Nb2MoO6 (P-31m)

Nb2MoO6 was built from Nb2MoO6 (P-31m) by rearranging the Nb and Mo atoms into a pattern of space group P-31m.

Method
Structure relaxed by r2SCAN in the program VASP. Relaxed separately: the machine-learned potential PET-OMAD-S.

Computing times, on virtual CPUs of a shared Intel Xeon server
Method | k-points | One run
r2SCAN (VASP) | 7×7×4 | not given
r2SCAN (GPAW) | 7×7×4 | 26 min on 8 CPUs
r2SCAN-L (VASP) | 7×7×4 | not given
PET-OMAD-S | n/a | under 1 s on 1 CPU
PBEsol+DMFT (w2dynamics) | 8×8×4 | not given
One run is the wall time to compute the 18-atom cell from scratch, at fixed geometry with those k-points, plus any analysis of its bands, orbitals and charges, which differs between methods. DMFT's k-points and times are for primitive cells, which can have fewer atoms, and one run covers its bands and all the iterations of its loop.

A machine-learned potential finds that this structure, once disturbed, distorts and gains at least 9 meV per atom. The density of states is a broadened average over interpolated bands, and can be 20% or more from the value at the Fermi level itself.

Structure
The crystal is trigonal, P-31m (No. 162), with a = 4.966 Å, c = 9.556 Å. Its sites are O 6k (0, 0.3248, 0.121), 6k (0, 0.3226, 0.629); Nb 2c (1/3, 2/3, 0), 2e (0, 0, 0.258); Mo 2d (1/3, 2/3, 1/2).

Stability
At 0 K, PET-OMAD-S finds it unstable, with imaginary vibration at the zone centre (down to 124i cm⁻¹).

Properties
Property | Method and value
Formation energy (eV/atom) | r2SCAN gives −2.551
Volume per atom (Å³) | r2SCAN gives 11.34, PET-OMAD-S gives 11.22
Density of states within 0.4 eV of E_F (states/eV per atom) | r2SCAN gives 0.37

It has no band gap in r2SCAN, and the states at the Fermi level are mainly Nb d. Dynamical mean-field theory (PBEsol+DMFT in w2dynamics; U = 3.7 eV and J = 0.53 eV on Mo d; U = 3.1 eV and J = 0.48 eV on Nb d; a static U of 8 eV on O p) describes the paramagnet at 600 K. Such results depend on U and J, and some true Mott insulators stay metals. The paramagnet is a Fermi liquid. It has a mass enhancement of 1.2 and no large unscreened d moment.